Relaxed structures from a DFT study of interstitial Ta in ZrO2 (Pca21)

They can include metastable forms and reference structures, such as a clean host or a free molecule. Learned potentials proposed many of the starting structures, and made any amorphous part.

A periodic cell (O64TaZr32, charge +3, net moment 2 μB), relaxed in HSE06:
97
Lattice="10.5722 0 0 5.2861 -10.1442 0 5.2861 0 -10.1948" pbc="T T T"
Zr 10.69 -8.938 -10.173
Zr 13.495 -1.233 -10.156
Zr 8.086 -1.452 -10.102
Zr 16.603 -8.915 -10.039
Ta 13.947 -8.76 -9.896
O 12.476 -10.009 -9.059
O 15.104 -10.141 -9.037
O 17.765 -10.124 -8.852
O 12.013 -5.198 -8.901
O 17.303 -5.191 -8.9
O 9.383 -4.867 -8.905
O 14.657 -4.885 -8.929
O 15.021 -0.012 -8.903
O 6.18 -2.695 -8.582
O 8.698 -7.299 -8.499
O 13.928 -7.319 -8.492
O 11.37 -2.786 -8.468
O 8.727 -2.265 -8.364
O 14.016 -2.294 -8.389
O 11.293 -7.893 -8.332
O 16.694 -7.851 -8.268
Zr 10.374 -6.249 -7.64
Zr 15.697 -6.214 -7.632
Zr 7.768 -3.904 -7.609
Zr 13.027 -3.867 -7.603
Zr 5.118 -1.338 -7.519
Zr 10.471 -1.261 -7.535
Zr 18.479 -8.793 -7.393
Zr 12.9 -8.825 -7.308
O 14.351 -10.016 -6.391
O 14.402 -4.907 -6.371
O 6.406 -0.124 -6.362
O 11.729 -0.113 -6.363
O 9.091 -10.064 -6.294
O 11.739 -5.253 -6.349
O 6.455 -5.246 -6.348
O 9.095 -4.928 -6.339
O 9.648 -7.422 -5.985
O 14.97 -7.355 -5.978
O 7.072 -2.806 -5.934
O 12.371 -2.828 -5.909
O 4.448 -2.298 -5.823
O 9.761 -2.255 -5.835
O 7.108 -7.912 -5.703
O 12.311 -7.867 -5.63
Zr 15.918 -8.955 -5.121
Zr 13.361 -6.212 -5.056
Zr 5.412 -3.906 -5.051
Zr 10.678 -3.915 -5.061
Zr 8.034 -1.208 -5.093
Zr 13.3 -1.242 -5.061
Zr 10.605 -8.975 -5.007
Zr 8.064 -6.239 -5.021
O 11.912 -0.207 -3.858
O 9.267 -9.987 -3.768
O 14.583 -9.967 -3.833
O 11.958 -5.271 -3.806
O 6.688 -5.222 -3.803
O 9.341 -4.939 -3.801
O 14.609 -4.908 -3.824
O 6.644 -0.199 -3.831
O 5.958 -7.941 -3.303
O 8.648 -7.307 -3.289
O 13.949 -7.285 -3.332
O 11.281 -2.859 -3.337
O 5.986 -2.842 -3.293
O 3.351 -2.229 -3.311
O 8.625 -2.203 -3.337
O 11.223 -7.995 -3.22
Zr 7.654 -9.005 -2.676
Zr 13.056 -8.983 -2.61
Zr 13.023 -3.903 -2.591
Zr 7.747 -3.831 -2.564
Zr 10.389 -1.168 -2.554
Zr 5.103 -6.267 -2.536
Zr 10.412 -6.305 -2.511
Zr 5.095 -1.181 -2.513
O 8.92 -10.038 -1.268
O 11.774 -5.256 -1.258
O 6.511 -5.21 -1.272
O 3.866 -4.855 -1.286
O 9.177 -4.838 -1.301
O 1.086 -0.071 -1.315
O 14.384 -9.937 -1.243
O 6.533 -0.205 -1.247
O 12.633 -7.809 -0.886
O 12.46 -2.902 -0.853
O 7.258 -7.844 -0.758
O 4.552 -2.22 -0.766
O 9.869 -2.22 -0.806
O 4.634 -7.214 -0.738
O 7.24 -2.881 -0.74
O 9.844 -7.31 -0.644
Zr 13.435 -6.164 -0.012
Zr 8.068 -5.965 -0.042
Zr 10.758 -3.876 -0.031
Zr 5.467 -3.849 -0.005

A periodic cell (O64TaZr32, charge +5), relaxed in DD-RSH-CAM:
97
Lattice="10.5722 0 0 5.2861 -10.1442 0 5.2861 0 -10.1948" pbc="T T T"
Zr 18.646 -6.344 -10.153
Zr 10.744 -3.843 -10.158
Zr 13.423 -6.281 -10.141
Zr 13.426 -1.207 -10.14
O 6.915 -0.076 -8.979
O 20.287 -10.142 -8.924
O 14.759 -10.014 -8.882
O 17.37 -5.281 -8.862
O 12.064 -5.193 -8.853
O 9.414 -5.02 -8.897
O 14.69 -4.872 -8.924
O 12.06 -0.141 -8.914
O 16.379 -7.744 -8.615
O 6.16 -2.905 -8.607
O 8.721 -2.378 -8.593
O 11.332 -2.826 -8.472
O 14.074 -2.262 -8.46
O 11.163 -7.883 -8.422
O 13.854 -7.242 -8.4
O 8.482 -7.65 -8.343
Zr 13.062 -8.944 -7.593
Zr 15.616 -6.13 -7.617
Zr 10.572 -6.004 -7.59
Zr 7.788 -3.93 -7.642
Zr 13.055 -3.783 -7.616
Zr 10.212 -1.34 -7.563
Ta 9.679 -8.852 -7.502
Zr 5.274 -1.561 -7.535
Zr 17.387 -8.911 -7.408
O 11.104 -9.864 -6.564
O 19.064 -9.988 -6.537
O 9.084 -5.051 -6.373
O 8.522 -0.221 -6.443
O 16.315 -10.071 -6.262
O 6.424 -5.112 -6.316
O 11.756 -5.101 -6.279
O 14.354 -4.893 -6.319
O 6.885 -2.578 -6.207
O 9.85 -7.473 -6.093
O 15.053 -7.367 -6.004
O 12.296 -2.63 -6.047
O 9.593 -2.483 -5.961
O 4.388 -2.284 -5.9
O 12.44 -7.835 -5.822
O 7.026 -7.773 -5.723
Zr 13.437 -6.289 -5.046
Zr 8.089 -6.236 -5.023
Zr 5.42 -3.86 -5.027
Zr 10.758 -3.811 -4.977
Zr 8.017 -1.422 -4.92
Zr 13.287 -1.32 -4.912
Zr 10.809 -8.713 -4.673
Zr 15.872 -8.689 -4.67
O 9.481 -10.091 -3.851
O 6.821 -0.036 -3.865
O 17.41 -10.139 -3.843
O 6.85 -5.167 -3.764
O 12.14 -5.168 -3.759
O 9.48 -4.99 -3.795
O 14.71 -10.134 -3.746
O 14.787 -4.986 -3.75
O 9.076 -7.519 -3.607
O 6.365 -2.654 -3.571
O 14.321 -7.533 -3.509
O 11.632 -2.643 -3.528
O 3.63 -2.377 -3.414
O 8.959 -2.44 -3.391
O 11.663 -7.753 -3.188
O 6.3 -7.775 -3.147
Zr 7.953 -8.947 -2.553
Zr 5.248 -1.237 -2.56
Zr 13.222 -9.004 -2.459
Zr 10.502 -6.223 -2.467
Zr 7.882 -3.889 -2.456
Zr 13.196 -3.903 -2.485
Zr 10.525 -1.263 -2.502
Zr 5.214 -6.224 -2.393
O 9.244 -10.025 -1.291
O 9.201 -4.955 -1.26
O 1.346 -0.194 -1.346
O 6.598 -0.199 -1.317
O 14.546 -10.022 -1.203
O 11.853 -5.273 -1.218
O 6.542 -5.2 -1.198
O 3.865 -4.982 -1.213
O 9.808 -7.374 -0.897
O 12.471 -2.812 -0.902
O 4.578 -2.303 -0.912
O 9.847 -2.299 -0.855
O 12.534 -7.975 -0.753
O 7.271 -7.932 -0.757
O 4.556 -7.366 -0.772
O 7.215 -2.806 -0.809
Zr 5.621 -9.018 -0.158
Zr 10.745 -9.021 -0.083
Zr 10.785 -3.91 -0.044
Zr 2.86 -1.2 -0.014

A periodic cell (O64TaZr32, charge +3, net moment 2 μB), relaxed in DD-RSH-CAM:
97
Lattice="10.5722 0 0 5.2861 -10.1442 0 5.2861 0 -10.1948" pbc="T T T"
Zr 10.674 -8.934 -10.161
Zr 18.717 -6.18 -10.182
Zr 10.746 -3.846 -10.175
Zr 13.476 -1.244 -10.159
Zr 16.562 -8.923 -10.067
Zr 8.091 -1.444 -10.103
Ta 13.902 -8.749 -9.893
O 12.449 -10.014 -9.057
O 15.07 -10.134 -9.018
O 20.251 -10.115 -8.87
O 12.038 -5.165 -8.887
O 17.333 -5.168 -8.894
O 9.412 -4.898 -8.897
O 14.686 -4.906 -8.923
O 12.417 -0.013 -8.861
O 6.168 -2.683 -8.572
O 8.714 -7.319 -8.492
O 13.931 -7.326 -8.493
O 11.375 -2.775 -8.47
O 11.305 -7.876 -8.35
O 8.739 -2.291 -8.4
O 14.019 -2.3 -8.408
O 16.711 -7.833 -8.331
Zr 10.38 -6.261 -7.613
Zr 15.71 -6.232 -7.621
Zr 7.774 -3.894 -7.594
Zr 13.035 -3.853 -7.579
Zr 5.103 -1.323 -7.518
Zr 10.464 -1.256 -7.542
Zr 18.466 -8.838 -7.442
Zr 12.903 -8.839 -7.3
O 14.331 -10.035 -6.374
O 14.386 -4.924 -6.362
O 6.375 -0.101 -6.361
O 11.705 -0.109 -6.363
O 9.064 -10.062 -6.277
O 6.432 -5.228 -6.344
O 11.72 -5.227 -6.339
O 9.068 -4.939 -6.33
O 9.68 -7.401 -5.954
O 14.97 -7.374 -5.993
O 7.073 -2.793 -5.939
O 12.373 -2.815 -5.909
O 4.446 -2.308 -5.851
O 9.755 -2.276 -5.866
O 7.107 -7.898 -5.771
O 12.31 -7.846 -5.661
Zr 15.932 -8.947 -5.114
Zr 8.04 -1.221 -5.074
Zr 10.607 -8.956 -4.989
Zr 8.06 -6.258 -5.022
Zr 13.36 -6.213 -5.046
Zr 5.414 -3.902 -5.049
Zr 10.677 -3.904 -5.048
Zr 13.307 -1.248 -5.047
O 11.943 -0.19 -3.856
O 9.297 -10.005 -3.751
O 14.616 -9.983 -3.82
O 11.987 -5.257 -3.793
O 6.713 -5.207 -3.796
O 9.367 -4.958 -3.793
O 14.637 -4.924 -3.813
O 6.679 -0.175 -3.83
O 13.973 -7.305 -3.354
O 8.651 -2.229 -3.354
O 5.991 -7.914 -3.338
O 8.668 -7.335 -3.317
O 6.01 -2.82 -3.321
O 11.302 -2.84 -3.35
O 3.371 -2.253 -3.326
O 11.252 -7.972 -3.227
Zr 7.666 -9 -2.671
Zr 13.076 -8.979 -2.602
Zr 13.032 -3.905 -2.574
Zr 7.752 -3.833 -2.557
Zr 5.11 -6.27 -2.525
Zr 10.414 -6.303 -2.499
Zr 5.107 -1.198 -2.513
Zr 10.4 -1.175 -2.54
O 8.918 -10.033 -1.255
O 6.494 -5.199 -1.259
O 3.846 -4.88 -1.275
O 9.159 -4.843 -1.292
O 6.525 -0.202 -1.263
O 1.071 -0.052 -1.318
O 14.372 -9.958 -1.234
O 11.754 -5.248 -1.247
O 12.623 -7.814 -0.88
O 12.447 -2.882 -0.859
O 7.235 -7.822 -0.772
O 4.616 -7.241 -0.761
O 7.222 -2.864 -0.761
O 4.542 -2.235 -0.784
O 9.859 -2.227 -0.806
O 9.817 -7.328 -0.659
Zr 8.064 -5.953 -0.023
Zr 10.76 -3.867 -0.011
